Monoclinic Zn6TeS2Se3 from first principles

Zn6TeS2Se3 was modelled from Zn2SSe (P-4m2) by replacing 33.3% of the S by Te in an ordered pattern.

How was it computed?
We optimised the atoms and lattice with plane-wave PBEsol in VASP, keeping the symmetry. We then ran the hybrid PBE0@PBE (GPAW) on the result. For comparison we relaxed it with the machine-learned potential PET-OMAD-S+D3(BJ).

Computing times, on virtual CPUs of a shared server
Method | k-points | One run
PBEsol (VASP) | 5×5×4 | not given
PBE0@PBE (GPAW) | 3×3×2 | 4.2 min on 4 CPUs
PET-OMAD-S+D3(BJ) | n/a | under 1 s on 1 CPU
One run is the wall time to compute the 12-atom cell from scratch, at fixed geometry with those k-points, plus any analysis of its bands, orbitals and charges, which differs between methods.

Spin-orbit coupling is left out of the properties listed below, though the crystal holds Te. The formation energy's elemental references include the S8 molecule.

Where are the atoms?
data_Zn6TeS2Se3
_symmetry_space_group_name_H-M 'C2'
_symmetry_Int_Tables_number 5
_cell_length_a 12.555
_cell_length_b 5.61
_cell_length_c 7.948
_cell_angle_alpha 90
_cell_angle_beta 108.44
_cell_angle_gamma 90
loop_
_atom_site_label
_atom_site_fract_x
_atom_site_fract_y
_atom_site_fract_z
Te1 0 0.8358 0.5
S1 0.3297 0.8317 0.1575
Zn1 0.1719 0.0779 0.0786
Zn2 0.1757 0.1096 0.5963
Zn3 0.493 0.0626 0.2348
Se1 0 0.8342 0
Se2 0.1665 0.3333 0.3269

What is known of its stability?
At 0 K, PET-OMAD-S+D3(BJ) finds no imaginary vibration in a supercell of 48 atoms. Its PBEsol energy of mixing from Zn2SSe and Zn2TeSe in the P-4m2 structure is +5 meV/atom.

What does the calculation predict?
Property | Method and value
Band gap (eV) | PBEsol gives 1.28, PBE0@PBE gives 3.10
Formation energy (eV/atom) | PBEsol gives −0.653, PET-OMAD-S+D3(BJ) gives −0.629
Volume per atom (Å³) | PBEsol gives 22.13, PET-OMAD-S+D3(BJ) gives 21.39
Bulk modulus (GPa) | PET-OMAD-S+D3(BJ) gives 69

In PBEsol the gap is direct in this ordered cell; the valence edge is mainly Se p and Te p.